Relaxed structures: Cs2BaCd2Se4

A uniaxial stress strained Cs2BaCd2Se4 along [100]. Positive strain is tensile. Indices refer to the conventional cell of the ordered crystal (C2/m). The atoms and the rest of the lattice relaxed, so that the only stress is the imposed one.

Cs2BaCd2Se4 (C2/m), relaxed in r2SCAN (our DFT code):
{"group": "C2/m", "cell": {"a": 17.439, "b": 4.536, "c": 8.698, "beta": 110.45}, "sites": [["Ba", "2a", 0, 0, 0], ["Cd", "4i", 0.1716, 0.5, 0.9722], ["Cs", "4i", 0.1258, 0, 0.5475], ["Se", "4i", 0.0252, 0.5, 0.7554], ["Se", "4i", 0.2078, 0, 0.1643]]}

Cs2BaCd2Se4 (C2/m), relaxed in BEEF-vdW (VASP):
{"group": "C2/m", "cell": {"a": 17.694, "b": 4.616, "c": 8.803, "beta": 109.81}, "sites": [["Ba", "2a", 0, 0, 0], ["Cd", "4i", 0.1716, 0.5, 0.9727], ["Cs", "4i", 0.1267, 0, 0.5475], ["Se", "4i", 0.0253, 0.5, 0.7574], ["Se", "4i", 0.2072, 0, 0.1672]]}

Cs2BaCd2Se4 (C2/m), +1.2% uniaxial strain along [100], relaxed in r2SCAN (our DFT code):
{"group": "C2/m", "cell": {"a": 17.648, "b": 4.527, "c": 8.704, "beta": 110.84}, "sites": [["Ba", "2a", 0, 0, 0], ["Cd", "4i", 0.1719, 0.5, 0.9717], ["Cs", "4i", 0.1251, 0, 0.548], ["Se", "4i", 0.0258, 0.5, 0.7561], ["Se", "4i", 0.2083, 0, 0.164]]}

Cs2BaCd2Se4 (C2/m), +1.2% uniaxial strain along [100], relaxed in PBEsol (our DFT code):
{"group": "C2/m", "cell": {"a": 17.356, "b": 4.458, "c": 8.55, "beta": 110.8}, "sites": [["Ba", "2a", 0, 0, 0], ["Cd", "4i", 0.1716, 0.5, 0.972], ["Cs", "4i", 0.1251, 0, 0.55], ["Se", "4i", 0.0244, 0.5, 0.7521], ["Se", "4i", 0.2083, 0, 0.1673]]}

Cs2BaCd2Se4 (C2/m), +1.2% uniaxial strain along [100], relaxed in BEEF-vdW (VASP):
{"group": "C2/m", "cell": {"a": 17.907, "b": 4.606, "c": 8.801, "beta": 110.1}, "sites": [["Ba", "2a", 0, 0, 0], ["Cd", "4i", 0.1719, 0.5, 0.9726], ["Cs", "4i", 0.1261, 0, 0.5475], ["Se", "4i", 0.0262, 0.5, 0.7582], ["Se", "4i", 0.2077, 0, 0.1672]]}

Cs2BaCd2Se4 (C2/m), +2.4% uniaxial strain along [100], relaxed in r2SCAN (our DFT code):
{"group": "C2/m", "cell": {"a": 17.858, "b": 4.519, "c": 8.709, "beta": 111.22}, "sites": [["Ba", "2a", 0, 0, 0], ["Cd", "4i", 0.1722, 0.5, 0.9715], ["Cs", "4i", 0.1245, 0, 0.5486], ["Se", "4i", 0.0265, 0.5, 0.7569], ["Se", "4i", 0.2089, 0, 0.1638]]}

Cs2BaCd2Se4 (C2/m), +2.4% uniaxial strain along [100], relaxed in PBEsol (our DFT code):
{"group": "C2/m", "cell": {"a": 17.562, "b": 4.45, "c": 8.555, "beta": 111.19}, "sites": [["Ba", "2a", 0, 0, 0], ["Cd", "4i", 0.1719, 0.5, 0.9717], ["Cs", "4i", 0.1245, 0, 0.5506], ["Se", "4i", 0.0251, 0.5, 0.7529], ["Se", "4i", 0.2089, 0, 0.167]]}

Cs2BaCd2Se4 (C2/m), +2.4% uniaxial strain along [100], relaxed in BEEF-vdW (VASP):
{"group": "C2/m", "cell": {"a": 18.119, "b": 4.597, "c": 8.798, "beta": 110.39}, "sites": [["Ba", "2a", 0, 0, 0], ["Cd", "4i", 0.1721, 0.5, 0.9727], ["Cs", "4i", 0.1255, 0, 0.5476], ["Se", "4i", 0.027, 0.5, 0.759], ["Se", "4i", 0.2083, 0, 0.1673]]}

Cs2BaCd2Se4 (C2/m), +3.6% uniaxial strain along [100], relaxed in r2SCAN (our DFT code):
{"group": "C2/m", "cell": {"a": 18.067, "b": 4.511, "c": 8.714, "beta": 111.6}, "sites": [["Ba", "2a", 0, 0, 0], ["Cd", "4i", 0.1725, 0.5, 0.9715], ["Cs", "4i", 0.1238, 0, 0.5494], ["Se", "4i", 0.0271, 0.5, 0.7579], ["Se", "4i", 0.2097, 0, 0.1638]]}

Cs2BaCd2Se4 (C2/m), +3.6% uniaxial strain along [100], relaxed in PBEsol (our DFT code):
{"group": "C2/m", "cell": {"a": 17.768, "b": 4.443, "c": 8.57, "beta": 111.67}, "sites": [["Ba", "2a", 0, 0, 0], ["Cd", "4i", 0.1721, 0.5, 0.9715], ["Cs", "4i", 0.1237, 0, 0.5518], ["Se", "4i", 0.0255, 0.5, 0.7538], ["Se", "4i", 0.2097, 0, 0.1668]]}

Cs2BaCd2Se4 (C2/m), +3.6% uniaxial strain along [100], relaxed in BEEF-vdW (VASP):
{"group": "C2/m", "cell": {"a": 18.331, "b": 4.59, "c": 8.795, "beta": 110.69}, "sites": [["Ba", "2a", 0, 0, 0], ["Cd", "4i", 0.1724, 0.5, 0.973], ["Cs", "4i", 0.125, 0, 0.548], ["Se", "4i", 0.0278, 0.5, 0.7601], ["Se", "4i", 0.2091, 0, 0.1676]]}

Cs2BaCd2Se4 (C2/m), +3.6% uniaxial strain along [100], other dimensions held, relaxed in r2SCAN (our DFT code):
{"group": "C2/m", "cell": {"a": 18.067, "b": 4.536, "c": 8.737, "beta": 111.12}, "sites": [["Ba", "2a", 0, 0, 0], ["Cd", "4i", 0.1725, 0.5, 0.9715], ["Cs", "4i", 0.1238, 0, 0.5498], ["Se", "4i", 0.0277, 0.5, 0.7591], ["Se", "4i", 0.209, 0, 0.162]]}

Cs2BaCd2Se4 (C2/m), +3.6% uniaxial strain along [100], other dimensions held, relaxed in PBEsol (our DFT code):
{"group": "C2/m", "cell": {"a": 17.768, "b": 4.467, "c": 8.583, "beta": 111.1}, "sites": [["Ba", "2a", 0, 0, 0], ["Cd", "4i", 0.1721, 0.5, 0.9716], ["Cs", "4i", 0.1238, 0, 0.5519], ["Se", "4i", 0.0263, 0.5, 0.755], ["Se", "4i", 0.209, 0, 0.1651]]}

Cs2BaCd2Se4 (C2/m), +3.6% uniaxial strain along [100], other dimensions held, relaxed in BEEF-vdW (VASP):
{"group": "C2/m", "cell": {"a": 18.331, "b": 4.616, "c": 8.842, "beta": 110.5}, "sites": [["Ba", "2a", 0, 0, 0], ["Cd", "4i", 0.1723, 0.5, 0.9729], ["Cs", "4i", 0.1249, 0, 0.5492], ["Se", "4i", 0.0279, 0.5, 0.7614], ["Se", "4i", 0.2087, 0, 0.1657]]}
